Relaxed structures: TaAlB4

In TaAlB4, one Al atom in 4 was replaced by Si, Ga or Pb. All runs used one cell of 24 atoms, in which the atoms and the lattice relaxed.

Si substituting for Al in TaAlB4 (Pmmm), 1 in 4, relaxed in PBE (VASP):
{"group": "Fmmm", "cell": {"a": 6.651, "b": 10.683, "c": 12.149}, "sites": [["Al", "4a", 0, 0, 0], ["Al", "8i", 0, 0, 0.2504], ["B", "16k", 0.25, 0.1652, 0.25], ["B", "16o", 0.2462, 0.1666, 0], ["B", "32p", 0.2472, 0.0815, 0.1249], ["Si", "4b", 0, 0, 0.5], ["Ta", "16m", 0, 0.2494, 0.375]]}

Ga substituting for Al in TaAlB4 (Pmmm), 1 in 4, relaxed in PBE (VASP):
{"group": "Fmmm", "cell": {"a": 6.747, "b": 10.555, "c": 12.15}, "sites": [["Al", "4a", 0, 0, 0], ["Al", "8i", 0, 0, 0.2517], ["B", "16k", 0.25, 0.1649, 0.25], ["B", "16o", 0.242, 0.1666, 0], ["B", "32p", 0.2395, 0.0821, 0.1255], ["Ga", "4b", 0, 0, 0.5], ["Ta", "16m", 0, 0.2454, 0.3752]]}

Pb substituting for Al in TaAlB4 (Pmmm), 1 in 4, relaxed in PBE (VASP):
{"group": "Fmmm", "cell": {"a": 6.974, "b": 10.705, "c": 12.242}, "sites": [["Al", "4a", 0, 0, 0], ["Al", "8i", 0, 0, 0.2464], ["B", "16k", 0.25, 0.1663, 0.25], ["B", "16o", 0.2322, 0.1693, 0], ["B", "32p", 0.2287, 0.0837, 0.1268], ["Pb", "4b", 0, 0, 0.5], ["Ta", "16m", 0, 0.2472, 0.3715]]}
